Relaxed structures: MgReN2

Films of MgReN2 with (11-20) faces were cut to different thicknesses. Each has the bulk's composition, and bare surfaces. Indices refer to the conventional cell of the ordered crystal (P63/mmc). The in-plane lattice was held at the bulk's, and all atoms relaxed.

The (11-20) surface of MgReN2 (P63/mmc), 4.3 Å film, relaxed in r2SCAN (VASP):
24
Lattice="10.7296 0 0 0 5.0218 0 0 0 15.8813" pbc="T T F"
N 6.616 0.898 6.374
N 9.478 0.898 6.374
Mg 0 2.511 6.383
Mg 5.365 2.511 6.383
N 1.252 4.124 6.374
N 4.113 4.124 6.374
Re 2.682 0.177 6.66
Re 8.047 4.845 6.66
Mg 0 0 7.941
Mg 5.365 0 7.941
N 1.356 1.573 7.941
N 4.008 1.573 7.941
Re 8.047 2.095 7.941
Re 2.682 2.927 7.941
N 6.721 3.449 7.941
N 9.373 3.449 7.941
Re 2.682 0.177 9.221
Re 8.047 4.845 9.221
N 6.616 0.898 9.508
N 9.478 0.898 9.508
Mg 0 2.511 9.498
Mg 5.365 2.511 9.498
N 1.252 4.124 9.508
N 4.113 4.124 9.508

The (11-20) surface of MgReN2 (P63/mmc), 4.3 Å film, relaxed in PBEsol (Quantum ESPRESSO):
24
Lattice="10.8219 0 0 0 4.9822 0 0 0 15.8813" pbc="T T F"
Mg 0 2.491 6.399
Mg 5.411 2.491 6.399
N 6.747 0.927 6.473
N 9.486 0.927 6.473
N 1.336 4.055 6.473
N 4.075 4.055 6.473
Re 2.705 0.285 6.684
Re 8.116 4.698 6.684
Mg 0 0 7.941
Mg 5.411 0 7.941
N 1.38 1.6 7.941
N 4.031 1.6 7.941
Re 8.116 1.973 7.941
Re 2.705 3.009 7.941
N 6.791 3.382 7.941
N 9.441 3.382 7.941
Re 2.705 0.285 9.198
Re 8.116 4.698 9.198
N 6.747 0.927 9.408
N 9.486 0.927 9.408
N 1.336 4.055 9.408
N 4.075 4.055 9.408
Mg 0 2.491 9.482
Mg 5.411 2.491 9.482

The (11-20) surface of MgReN2 (P63/mmc), 5.8 Å film, relaxed in r2SCAN (VASP):
32
Lattice="10.7296 0 0 0 5.0218 0 0 0 17.322" pbc="T T F"
Mg 0 2.511 6.375
Mg 5.365 2.511 6.375
N 6.743 0.909 6.518
N 9.351 0.909 6.518
N 1.379 4.112 6.518
N 3.986 4.112 6.518
Re 2.682 0.499 6.66
Re 8.047 4.523 6.66
Mg 0 0 7.842
Mg 5.365 0 7.842
Re 8.047 1.885 7.873
Re 2.682 3.137 7.873
N 1.383 1.579 7.951
N 3.982 1.579 7.951
N 6.747 3.443 7.951
N 9.347 3.443 7.951
Re 2.682 0.626 9.449
N 6.747 0.932 9.371
N 9.347 0.932 9.371
N 1.383 4.09 9.371
N 3.982 4.09 9.371
Re 8.047 4.396 9.449
Mg 0 2.511 9.48
Mg 5.365 2.511 9.48
Re 8.047 2.012 10.662
Re 2.682 3.01 10.662
N 1.379 1.602 10.804
N 3.986 1.602 10.804
N 6.743 3.42 10.804
N 9.351 3.42 10.804
Mg 0 0 10.947
Mg 5.365 0 10.947

The (11-20) surface of MgReN2 (P63/mmc), 5.8 Å film, relaxed in PBEsol (Quantum ESPRESSO):
32
Lattice="10.8219 0 0 0 4.9822 0 0 0 17.322" pbc="T T F"
Mg 0 2.491 6.346
Mg 5.411 2.491 6.346
N 6.824 0.907 6.533
N 9.409 0.907 6.533
N 1.413 4.076 6.533
N 3.998 4.076 6.533
Re 2.705 0.513 6.67
Re 8.116 4.469 6.67
Mg 0 0 7.838
Mg 5.411 0 7.838
Re 8.116 1.861 7.879
Re 2.705 3.121 7.879
N 1.416 1.568 7.963
N 3.995 1.568 7.963
N 6.827 3.414 7.963
N 9.406 3.414 7.963
Re 2.705 0.63 9.443
N 6.827 0.923 9.359
N 9.406 0.923 9.359
N 1.416 4.06 9.359
N 3.995 4.06 9.359
Re 8.116 4.352 9.443
Mg 0 2.491 9.484
Mg 5.411 2.491 9.484
Re 8.116 1.978 10.652
Re 2.705 3.005 10.652
N 1.413 1.584 10.789
N 3.998 1.584 10.789
N 6.824 3.398 10.789
N 9.409 3.398 10.789
Mg 0 0 10.976
Mg 5.411 0 10.976

The (11-20) surface of MgReN2 (P63/mmc), 7.2 Å film, relaxed in r2SCAN (VASP):
40
Lattice="10.7296 0 0 0 5.0218 0 0 0 18.7627" pbc="T T F"
Mg 0 2.511 6.286
Mg 5.365 2.511 6.286
N 6.75 0.925 6.536
N 9.344 0.925 6.536
N 1.386 4.097 6.536
N 3.979 4.097 6.536
Re 2.682 0.525 6.668
Re 8.047 4.497 6.668
Mg 0 0 7.807
Mg 5.365 0 7.807
N 1.37 1.62 7.946
N 3.994 1.62 7.946
Re 8.047 1.838 7.894
Re 2.682 3.183 7.894
N 6.735 3.401 7.946
N 9.359 3.401 7.946
Re 2.682 0.789 9.381
N 6.792 0.908 9.381
N 9.302 0.908 9.381
Mg 0 2.511 9.381
Mg 5.365 2.511 9.381
N 1.427 4.114 9.381
N 3.937 4.114 9.381
Re 8.047 4.232 9.381
N 1.37 1.62 10.817
N 3.994 1.62 10.817
N 6.735 3.401 10.817
N 9.359 3.401 10.817
Re 8.047 1.838 10.868
Re 2.682 3.183 10.868
Mg 0 0 10.956
Mg 5.365 0 10.956
Re 2.682 0.525 12.095
Re 8.047 4.497 12.095
N 6.75 0.925 12.226
N 9.344 0.925 12.226
N 1.386 4.097 12.226
N 3.979 4.097 12.226
Mg 0 2.511 12.477
Mg 5.365 2.511 12.477

The (11-20) surface of MgReN2 (P63/mmc), 7.2 Å film, relaxed in PBEsol (Quantum ESPRESSO):
40
Lattice="10.8219 0 0 0 4.9822 0 0 0 18.7627" pbc="T T F"
Mg 0 2.491 6.246
Mg 5.411 2.491 6.246
N 6.831 0.923 6.556
N 9.402 0.923 6.556
N 1.42 4.06 6.556
N 3.991 4.06 6.556
Re 2.705 0.534 6.682
Re 8.116 4.448 6.682
Mg 0 0 7.795
Mg 5.411 0 7.795
Re 8.116 1.823 7.905
Re 2.705 3.159 7.905
N 1.403 1.603 7.962
N 4.008 1.603 7.962
N 6.814 3.379 7.962
N 9.419 3.379 7.962
Re 2.705 0.773 9.381
N 6.872 0.908 9.381
N 9.361 0.908 9.381
Mg 0 2.491 9.381
Mg 5.411 2.491 9.381
N 1.461 4.074 9.381
N 3.95 4.074 9.381
Re 8.116 4.209 9.381
N 1.403 1.603 10.8
N 4.008 1.603 10.8
N 6.814 3.379 10.8
N 9.419 3.379 10.8
Re 8.116 1.823 10.858
Re 2.705 3.159 10.858
Mg 0 0 10.968
Mg 5.411 0 10.968
Re 2.705 0.534 12.081
Re 8.116 4.448 12.081
N 6.831 0.923 12.207
N 9.402 0.923 12.207
N 1.42 4.06 12.207
N 3.991 4.06 12.207
Mg 0 2.491 12.517
Mg 5.411 2.491 12.517
